Relaxed structures: Mn5SbO12

Biaxial strain was applied to Mn5SbO12 in the (001) plane. Positive strain is tensile. Indices refer to the conventional cell of the ordered crystal (C2/m). The atoms and the rest of the lattice relaxed, so that the only stress is the imposed one.

Mn5SbO12 (C2/m), spin-polarized, relaxed in PBE+D3(BJ) (GPAW):
{"group": "C2/m", "cell": {"a": 5.099, "b": 8.831, "c": 9.228, "beta": 100.59}, "sites": [["Mn", "2d", 0, 0.5, 0.5], ["Mn", "4g", 0, 0.3333, 0], ["Mn", "4h", 0, 0.1669, 0.5], ["O", "4i", 0.1321, 0, 0.3963], ["O", "4i", 0.1894, 0.5, 0.1088], ["O", "8j", 0.1325, 0.3334, 0.3971], ["O", "8j", 0.2096, 0.1734, 0.1089], ["Sb", "2a", 0, 0, 0]]}

Mn5SbO12 (C2/m), +1.2% biaxial strain in the (001) plane, spin-polarized, relaxed in PBE+D3(BJ) (GPAW):
{"group": "C2/m", "cell": {"a": 5.159, "b": 8.936, "c": 9.135, "beta": 100.82}, "sites": [["Mn", "2d", 0, 0.5, 0.5], ["Mn", "4g", 0, 0.3333, 0], ["Mn", "4h", 0, 0.1669, 0.5], ["O", "4i", 0.1322, 0, 0.3968], ["O", "4i", 0.1884, 0.5, 0.1083], ["O", "8j", 0.1328, 0.3334, 0.3978], ["O", "8j", 0.21, 0.1738, 0.1083], ["Sb", "2a", 0, 0, 0]]}

Mn5SbO12 (C2/m), +2.4% biaxial strain in the (001) plane, spin-polarized, relaxed in PBE+D3(BJ) (GPAW):
{"group": "C2/m", "cell": {"a": 5.22, "b": 9.042, "c": 9.042, "beta": 101.08}, "sites": [["Mn", "2d", 0, 0.5, 0.5], ["Mn", "4g", 0, 0.3333, 0], ["Mn", "4h", 0, 0.167, 0.5], ["O", "4i", 0.1323, 0, 0.3973], ["O", "4i", 0.1874, 0.5, 0.1078], ["O", "8j", 0.133, 0.3334, 0.3985], ["O", "8j", 0.2101, 0.1742, 0.1078], ["Sb", "2a", 0, 0, 0]]}

Mn5SbO12 (C2/m), +3.6% biaxial strain in the (001) plane, spin-polarized, relaxed in PBE+D3(BJ) (GPAW):
{"group": "C2/m", "cell": {"a": 5.281, "b": 9.148, "c": 8.947, "beta": 101.33}, "sites": [["Mn", "2d", 0, 0.5, 0.5], ["Mn", "4g", 0, 0.3333, 0], ["Mn", "4h", 0, 0.167, 0.5], ["O", "4i", 0.1324, 0, 0.3977], ["O", "4i", 0.1867, 0.5, 0.1074], ["O", "8j", 0.1333, 0.3335, 0.3992], ["O", "8j", 0.2104, 0.1745, 0.1074], ["Sb", "2a", 0, 0, 0]]}

Mn5SbO12 (C2/m), +3.6% biaxial strain in the (001) plane, other dimensions held, spin-polarized, relaxed in PBE+D3(BJ) (GPAW):
{"group": "C2/m", "cell": {"a": 5.281, "b": 9.148, "c": 9.237, "beta": 101.02}, "sites": [["Mn", "2d", 0, 0.5, 0.5], ["Mn", "4g", 0, 0.3333, 0], ["Mn", "4h", 0, 0.1669, 0.5], ["O", "4i", 0.1335, 0, 0.401], ["O", "4i", 0.1854, 0.5, 0.1042], ["O", "8j", 0.1341, 0.3334, 0.4021], ["O", "8j", 0.2092, 0.1747, 0.1043], ["Sb", "2a", 0, 0, 0]]}
